Relaxed structures: CdHg2SeO6

In CdHg2SeO6, one O atom in 24 (site 1 of 6) was replaced by N or Cl. All runs used one cell of 40 atoms, in which the atoms and the lattice relaxed.

CdHg2SeO6 (P-1), relaxed in HSE06:
{"group": "P-1", "cell": {"a": 6.904, "b": 7.218, "c": 7.651, "alpha": 74.88, "beta": 68.98, "gamma": 64.61}, "sites": [["Cd", "2i", 0.3343, 0.1376, 0.7122], ["Hg", "2i", 0.1557, 0.3555, 0.2972], ["Hg", "2i", 0.3422, 0.6438, 0.7022], ["O", "2i", 0.0544, 0.0749, 0.6816], ["O", "2i", 0.1535, 0.4832, 0.7285], ["O", "2i", 0.2272, 0.0755, 0.0393], ["O", "2i", 0.2729, 0.6761, 0.0668], ["O", "2i", 0.3643, 0.7953, 0.3197], ["O", "2i", 0.4498, 0.1986, 0.3615], ["Se", "2i", 0.204, 0.8669, 0.1798]]}

CdHg2SeO6 (P-1), relaxed in PBEsol:
{"group": "P-1", "cell": {"a": 6.881, "b": 7.147, "c": 7.531, "alpha": 75.26, "beta": 68.44, "gamma": 64.52}, "sites": [["Cd", "2i", 0.3331, 0.1363, 0.7138], ["Hg", "2i", 0.1546, 0.3571, 0.2983], ["Hg", "2i", 0.3429, 0.6419, 0.7008], ["O", "2i", 0.0609, 0.0713, 0.6702], ["O", "2i", 0.1495, 0.479, 0.7404], ["O", "2i", 0.2276, 0.0822, 0.0433], ["O", "2i", 0.2691, 0.6761, 0.0615], ["O", "2i", 0.3682, 0.7871, 0.3246], ["O", "2i", 0.4482, 0.1977, 0.3656], ["Se", "2i", 0.2026, 0.8673, 0.1828]]}

N substituting for O (site 1 of 6) in CdHg2SeO6 (P-1), 1 in 24, spin-polarized, relaxed in HSE06:
40
Lattice="-3.7857 6.5554 0.0462 4.1655 -0.9249 -7.1437 -5.841 -7.3892 -7.1439" pbc="T T T"
O -4.43 -3.812 -13.796
Se -3.979 -2.475 -12.992
Hg -2.109 -5.719 -12.166
O -2.714 -2.847 -12.008
O -5.19 -1.952 -12.004
O -3.859 -6.68 -11.707
O -0.519 -2.533 -9.731
O -5.46 0.19 -9.391
Hg -2.289 -3.473 -9.28
Hg 1.194 -3.493 -9.265
Hg -5.712 -3.447 -9.261
N -2.975 -0.869 -9.348
Cd -3.894 -6.76 -9.21
Cd -0.811 -0.237 -9.161
O -4.021 -4.499 -9.09
O -0.892 2.034 -9.023
Se -4.236 -0.168 -8.344
O -3.82 1.197 -7.563
O 2.26 -1.434 -7.418
O -4.695 -1.369 -7.326
O -7.714 -0.319 -6.841
O -0.8 -0.35 -6.816
O -1.706 -2.909 -6.664
Se -1.244 -1.588 -5.839
O -4.542 -3.779 -5.203
O -1.429 2.743 -5.153
Cd -1.564 5.01 -5.055
Cd -4.673 -1.501 -5.022
Hg -6.624 1.746 -4.998
Hg -3.162 1.727 -4.976
Hg 0.268 1.696 -5.004
O 0.024 -1.975 -4.861
O -2.452 -1.075 -4.844
O -4.917 0.767 -4.543
O -1.581 4.936 -2.552
O -0.276 0.221 -2.263
O -2.776 1.049 -2.262
Hg -3.329 3.972 -2.089
Se -1.497 0.722 -1.276
O -1.078 2.075 -0.482

N substituting for O (site 1 of 6) in CdHg2SeO6 (P-1), 1 in 24, spin-polarized, relaxed in PBEsol:
40
Lattice="-3.7745 6.4424 -0.0248 4.1117 -0.8577 -6.9542 -5.8877 -7.2228 -6.9772" pbc="T T T"
Se -4.072 -2.354 -12.687
Hg -2.177 -5.542 -11.857
O -2.775 -2.816 -11.742
O -5.27 -1.836 -11.642
O -3.932 -6.494 -11.376
O -0.599 -2.41 -9.547
N -3.043 -0.844 -9.355
O -5.521 0.434 -9.195
Hg -5.808 -3.322 -9.059
Hg -2.405 -3.279 -9.062
Cd -3.944 -6.564 -8.959
Hg 1.099 -3.378 -9.036
Cd -0.923 -0.176 -8.959
O -4.109 -4.333 -8.778
O -0.978 2.05 -8.771
Se -4.231 -0.131 -8.264
O -3.678 1.168 -7.405
O -4.784 -1.366 -7.281
O 2.202 -1.42 -7.259
O -7.734 -0.21 -6.688
O -0.761 -0.285 -6.649
O 1.306 3.564 -6.567
O -1.742 -2.87 -6.543
Se -1.262 -1.545 -5.691
O -4.555 -3.686 -5.171
O -1.447 2.736 -5.147
Cd -4.693 -1.456 -4.991
Cd -1.587 4.962 -4.994
Hg -6.647 1.723 -4.906
Hg -3.174 1.723 -4.903
Hg 0.245 1.705 -4.884
O 0.003 -1.974 -4.687
O -2.49 -1.016 -4.69
O -4.929 0.753 -4.466
O -1.619 4.892 -2.56
O -0.276 0.261 -2.299
O -2.82 1.074 -2.267
Hg -3.369 3.919 -2.093
Se -1.519 0.727 -1.281
O -1.104 2.076 -0.435

N substituting for O (site 1 of 6) in CdHg2SeO6 (P-1), 1 in 24, spin-polarized, relaxed in r2SCAN:
40
Lattice="-3.7832 6.5007 -0.0057 4.1286 -0.8817 -6.9531 -5.9132 -7.316 -6.9903" pbc="T T T"
O -4.545 -3.72 -13.519
Se -4.069 -2.404 -12.678
Hg -2.197 -5.617 -11.898
O -2.786 -2.828 -11.722
O -5.277 -1.89 -11.666
O -3.955 -6.586 -11.423
O -0.589 -2.474 -9.509
N -3.057 -0.826 -9.298
O -5.558 0.285 -9.237
Hg -5.793 -3.389 -9.054
Cd -3.985 -6.678 -8.997
Hg -2.365 -3.418 -9.043
Hg 1.132 -3.434 -9.017
Cd -0.894 -0.216 -8.961
O -4.102 -4.437 -8.797
O -0.955 2.03 -8.76
Se -4.293 -0.144 -8.247
O -3.854 1.199 -7.414
O -4.748 -1.388 -7.253
O 2.209 -1.435 -7.256
O -7.759 -0.259 -6.695
O -0.817 -0.291 -6.64
O -1.731 -2.87 -6.516
Se -1.272 -1.547 -5.671
O -4.583 -3.723 -5.169
O -1.459 2.76 -5.132
Cd -4.709 -1.477 -4.953
Cd -1.581 4.999 -4.961
Hg -6.672 1.735 -4.929
Hg -3.195 1.74 -4.911
Hg 0.237 1.71 -4.905
O -0.002 -1.948 -4.688
O -2.496 -1.037 -4.676
O -4.953 0.759 -4.468
O -1.598 4.911 -2.533
O -0.288 0.228 -2.29
O -2.812 1.047 -2.273
Hg -3.35 3.925 -2.063
Se -1.523 0.709 -1.292
O -1.11 2.058 -0.468

Cl substituting for O (site 1 of 6) in CdHg2SeO6 (P-1), 1 in 24, spin-polarized, relaxed in HSE06:
40
Lattice="-3.8604 6.5695 0.1772 4.3988 -0.9816 -7.4855 -5.6137 -7.3531 -7.2164" pbc="T T T"
Se -3.655 -2.572 -13.288
Hg -1.651 -5.747 -12.477
O -2.361 -3.021 -12.372
O -4.842 -2.119 -12.237
O -3.417 -6.696 -12.08
Cl -2.742 -0.852 -10.167
O -0.154 -2.649 -9.989
Hg 1.566 -3.627 -9.615
Hg -1.957 -3.594 -9.521
Hg -5.46 -3.424 -9.449
Cd -0.363 -0.349 -9.441
O -3.78 -4.501 -9.347
O -5.383 0.321 -9.285
O -0.587 1.927 -9.321
Cd -3.648 -6.77 -9.231
Se -4.214 -0.004 -8.143
O -6.517 -5.295 -7.687
O 2.476 -1.446 -7.699
O -3.86 1.445 -7.448
O -4.884 -1.134 -7.141
O -0.698 -0.349 -7.14
O 1.489 3.5 -6.954
O -1.742 -2.834 -6.942
O -7.677 -0.291 -6.731
Se -1.139 -1.565 -6.127
O -4.316 -3.747 -5.176
O 0.164 -2.026 -5.226
Hg 0.491 1.702 -5.153
Cd -1.478 5.009 -5.182
O -2.265 -0.996 -5.065
O -1.218 2.753 -5.134
Hg -6.428 1.802 -4.997
Cd -4.531 -1.496 -4.926
Hg -2.948 1.732 -4.945
O -4.709 0.798 -4.517
O -1.563 4.955 -2.571
O -0.207 0.098 -2.199
O -2.63 1.092 -2.246
Hg -3.28 3.955 -2.1
Se -1.391 0.709 -1.223

Cl substituting for O (site 1 of 6) in CdHg2SeO6 (P-1), 1 in 24, spin-polarized, relaxed in PBEsol:
40
Lattice="-3.8563 6.5335 0.1314 4.3677 -0.9462 -7.2472 -5.6081 -7.269 -6.9824" pbc="T T T"
Se -3.672 -2.491 -12.897
Hg -1.685 -5.649 -12.046
O -2.375 -2.989 -11.962
O -4.863 -2.002 -11.827
O -3.465 -6.588 -11.59
Cl -2.722 -0.877 -9.875
O -0.14 -2.573 -9.675
Hg 1.574 -3.567 -9.299
Hg -1.935 -3.552 -9.191
Hg -5.433 -3.372 -9.168
O -5.378 0.342 -9.164
Cd -0.358 -0.314 -9.148
Cd -3.65 -6.693 -9.044
O -3.764 -4.447 -8.954
O -0.596 1.929 -8.975
Se -4.225 0.066 -7.954
O 2.397 -1.442 -7.477
O -6.432 -5.246 -7.383
O -4.009 1.569 -7.242
O -4.906 -1.119 -6.981
O -0.71 -0.236 -6.867
O 1.433 3.485 -6.803
O -1.834 -2.737 -6.717
O -7.624 -0.234 -6.582
Se -1.168 -1.495 -5.871
O -4.324 -3.691 -5.092
O -1.251 2.78 -5.143
O 0.154 -2.019 -4.994
Hg 0.449 1.726 -5.009
Cd -1.494 5.011 -5.038
Hg -6.438 1.818 -4.879
Cd -4.526 -1.464 -4.793
O -2.28 -0.92 -4.764
Hg -2.969 1.764 -4.845
O -4.719 0.816 -4.371
O -1.541 4.909 -2.593
O -0.208 0.063 -2.225
O -2.615 1.187 -2.223
Hg -3.263 3.91 -2.093
Se -1.372 0.706 -1.208

Cl substituting for O (site 1 of 6) in CdHg2SeO6 (P-1), 1 in 24, spin-polarized, relaxed in r2SCAN:
40
Lattice="-3.8747 6.5695 0.1259 4.3753 -0.9533 -7.2345 -5.6369 -7.3045 -6.9842" pbc="T T T"
Se -3.69 -2.506 -12.904
Hg -1.683 -5.684 -12.047
O -2.399 -3 -11.984
O -4.884 -2.031 -11.853
O -3.479 -6.62 -11.597
Cl -2.766 -0.875 -9.862
O -0.158 -2.586 -9.649
Hg 1.562 -3.583 -9.284
Hg -1.964 -3.569 -9.179
Hg -5.468 -3.378 -9.158
Cd -3.687 -6.727 -9.063
Cd -0.379 -0.318 -9.136
O -5.414 0.324 -9.149
O -3.8 -4.473 -8.977
O -0.625 1.935 -8.992
Se -4.276 0.089 -7.941
O 2.397 -1.442 -7.468
O -6.478 -5.294 -7.389
O -4.142 1.578 -7.205
O -4.893 -1.134 -6.995
O -0.73 -0.225 -6.841
O 1.45 3.514 -6.806
O -1.845 -2.702 -6.717
O -7.655 -0.251 -6.597
Se -1.179 -1.484 -5.859
O -4.321 -3.707 -5.075
O -1.25 2.796 -5.12
O 0.141 -2.014 -5.005
Hg 0.457 1.734 -5.011
Cd -1.503 5.037 -5.028
Hg -6.444 1.832 -4.903
Cd -4.545 -1.473 -4.788
O -2.283 -0.931 -4.751
Hg -2.972 1.77 -4.838
O -4.73 0.816 -4.373
O -1.557 4.936 -2.586
O -0.231 0.066 -2.215
O -2.627 1.182 -2.208
Hg -3.287 3.931 -2.093
Se -1.388 0.704 -1.21
